Relaxed structures: Pt7Sb

In Pt7Sb, every Pt atom was replaced by Ni, Pd or Ir. Each began in the structure of Pt7Sb, and the atoms and the lattice relaxed within its symmetry.

Pd7Sb (Fm-3m), relaxed in PBEsol (VASP):
{"group": "Fm-3m", "cell": {"a": 7.855}, "sites": [["Pd", "4b", 0, 0, 0.5], ["Pd", "24d", 0, 0.25, 0.25], ["Sb", "4a", 0, 0, 0]]}

Ir7Sb (Fm-3m), held on the lattice of Pt7Sb, relaxed in r2SCAN (VASP):
{"group": "Fm-3m", "cell": {"a": 7.99}, "sites": [["Ir", "4b", 0, 0, 0.5], ["Ir", "24d", 0, 0.25, 0.25], ["Sb", "4a", 0, 0, 0]]}

Ir7Sb (Fm-3m), held on the lattice of Pt7Sb, relaxed in PBEsol (VASP):
{"group": "Fm-3m", "cell": {"a": 7.941}, "sites": [["Ir", "4b", 0, 0, 0.5], ["Ir", "24d", 0, 0.25, 0.25], ["Sb", "4a", 0, 0, 0]]}
